Computed properties of ScHfAg4 (P4/mmm)

This crystal was built from ScHfAu4 (P4/mmm) by replacing Au by Ag.

How was it computed?
r2SCAN: meta-GGA DFT, gave the structure
HSE06: hybrid DFT, relaxed for itself

Computing times, on virtual CPUs of a shared AMD EPYC server
Method | k-points | One run
r2SCAN | 11×11×4 | 56 s on 1 CPU
r2SCAN+SOC | 11×11×4 | 44 s on 2 CPUs
HSE06 | 9×9×3 | 35 s on 4 CPUs
One run is the wall time to compute the 6-atom cell from scratch, at fixed geometry with those k-points, plus any analysis of its bands, orbitals and charges, which differs between methods.

The plasma energy is the unscreened one, from the bands' slopes on the Fermi surface, which was sampled on a fine grid of its own, and not on the k-mesh. It is not the plasmon's energy, which is shifted by transitions between bands. Among metals that have been measured, Drude fits to optical data mostly come within 10% of such values for simple and noble metals. They are up to about 40% lower for transition metals and their compounds, and lower still for strongly correlated ones. The mean over directions is a root mean square, and can be far from the value in any one direction: here the values in the basal plane and along c differ by a factor of up to 2.1. Spin-orbit coupling can matter with Hf: in tests on metals with 5d elements, it lowered the plasma energy by 5% typically and 17% at most. The resistivity is only the part that phonons cause in a perfect, ordered crystal, by the Boltzmann equation with harmonic phonons and no thermal expansion. In tests, half of 74 compounds measured 1.1 to 2 times r2SCAN's value, or 1.2 to 2.1 times PBEsol's, in part from their defects. A quarter measured more, carbides often several times as much, and a few about a third less than was computed. Spin-orbit coupling is left out, and can matter with Hf: in tests with Ta, W, Re, Ir and Pt, leaving it out put the resistivity 4 to 36% low. The mean over directions is the inverse of the mean conductivity, and is near a polycrystal's value. HSE06 tends to make a metal's bands too wide and its moments too large, so a GGA is often nearer to measurement.

Where are the atoms?
Tetragonal, P4/mmm (No. 123), with a = 3.527 Å, c = 8.900 Å
Sc 1a (0, 0, 0)
Hf 1d (1/2, 1/2, 1/2)
Ag 2g (0, 0, 0.331), 2h (1/2, 1/2, 0.168)

What is known of its stability?
At 0 K, r2SCAN finds no imaginary vibration in a supercell of 192 atoms, though the machine-learned potential PET-MAD-S 1.6 finds almost no stiffness against one strain.

What does the calculation predict?
Property | r2SCAN | HSE06
Formation energy (eV/atom) | −0.152 | −0.153
Volume per atom (Å³) | 18.45 | 18.69
Resistivity from phonons at 300 K (mean over directions), in μΩ cm | 34.6 | n/a
Drude plasma energy (mean over directions), in eV | 3.20 | n/a

It has no band gap in r2SCAN. It has none in HSE06 either.